Relaxed structures: HfMo3N4

Shear strain was applied to HfMo3N4 between [001] and [010]. The strain is the decrease of the right angle between them, in hundredths of a radian. Indices refer to the conventional cell of the ordered crystal (P2/m). On the hexagonal axes of the simpler crystal in which Mo and Hf aren't told apart, [001] is of the type <0001> and [010] is of the type <11-20>. Only the atoms relaxed in the strained cells.

HfMo3N4 (P2/m), unstable to distortion according to a learned potential, relaxed in r2SCAN (VASP):
{"group": "P2/m", "cell": {"a": 4.985, "b": 2.922, "c": 5.725, "beta": 90.3}, "sites": [["Hf", "1h", 0.5, 0.5, 0.5], ["Mo", "1a", 0, 0, 0], ["Mo", "1c", 0, 0, 0.5], ["Mo", "1e", 0.5, 0.5, 0], ["N", "2m", 0.3338, 0, 0.2465], ["N", "2n", 0.162, 0.5, 0.7529]]}

HfMo3N4 (P2/m), +2.25% shear strain between [001] and [010], relaxed in r2SCAN (VASP):
{"group": "P-1", "cell": {"a": 2.922, "b": 4.985, "c": 5.725, "alpha": 89.7, "beta": 88.71, "gamma": 89.99}, "sites": [["Hf", "1h", 0.5, 0.5, 0.5], ["Mo", "1a", 0, 0, 0], ["Mo", "1b", 0, 0, 0.5], ["Mo", "1e", 0.5, 0.5, 0], ["N", "2i", 0.0005, 0.6663, 0.2465], ["N", "2i", 0.4985, 0.1621, 0.2471]]}

HfMo3N4 (P2/m), +2.25% shear strain between [001] and [010], relaxed in PBE (VASP):
{"group": "P-1", "cell": {"a": 2.925, "b": 5.007, "c": 5.746, "alpha": 89.79, "beta": 88.71, "gamma": 90.0}, "sites": [["Hf", "1h", 0.5, 0.5, 0.5], ["Mo", "1a", 0, 0, 0], ["Mo", "1b", 0, 0, 0.5], ["Mo", "1e", 0.5, 0.5, 0], ["N", "2i", 0.0005, 0.668, 0.2452], ["N", "2i", 0.4985, 0.162, 0.2467]]}

HfMo3N4 (P2/m), +4.5% shear strain between [001] and [010], relaxed in r2SCAN (VASP):
{"group": "P-1", "cell": {"a": 2.923, "b": 4.985, "c": 5.727, "alpha": 89.7, "beta": 87.42, "gamma": 89.99}, "sites": [["Hf", "1h", 0.5, 0.5, 0.5], ["Mo", "1a", 0, 0, 0], ["Mo", "1b", 0, 0, 0.5], ["Mo", "1e", 0.5, 0.5, 0], ["N", "2i", 0.0011, 0.667, 0.2466], ["N", "2i", 0.4971, 0.1624, 0.247]]}

HfMo3N4 (P2/m), +4.5% shear strain between [001] and [010], relaxed in PBE (VASP):
{"group": "P-1", "cell": {"a": 2.925, "b": 5.007, "c": 5.747, "alpha": 89.79, "beta": 87.42, "gamma": 89.99}, "sites": [["Hf", "1h", 0.5, 0.5, 0.5], ["Mo", "1a", 0, 0, 0], ["Mo", "1b", 0, 0, 0.5], ["Mo", "1e", 0.5, 0.5, 0], ["N", "2i", 0.0011, 0.6687, 0.2452], ["N", "2i", 0.4969, 0.1624, 0.2465]]}

HfMo3N4 (P2/m), +6.75% shear strain between [001] and [010], relaxed in r2SCAN (VASP):
{"group": "P-1", "cell": {"a": 2.924, "b": 4.985, "c": 5.728, "alpha": 89.7, "beta": 86.13, "gamma": 89.98}, "sites": [["Hf", "1h", 0.5, 0.5, 0.5], ["Mo", "1a", 0, 0, 0], ["Mo", "1b", 0, 0, 0.5], ["Mo", "1e", 0.5, 0.5, 0], ["N", "2i", 0.0016, 0.6681, 0.2466], ["N", "2i", 0.4958, 0.163, 0.2469]]}

HfMo3N4 (P2/m), +6.75% shear strain between [001] and [010], relaxed in PBE (VASP):
{"group": "P-1", "cell": {"a": 2.926, "b": 5.007, "c": 5.749, "alpha": 89.79, "beta": 86.13, "gamma": 89.99}, "sites": [["Hf", "1h", 0.5, 0.5, 0.5], ["Mo", "1a", 0, 0, 0], ["Mo", "1b", 0, 0, 0.5], ["Mo", "1e", 0.5, 0.5, 0], ["N", "2i", 0.0016, 0.6699, 0.2453], ["N", "2i", 0.4954, 0.163, 0.2464]]}
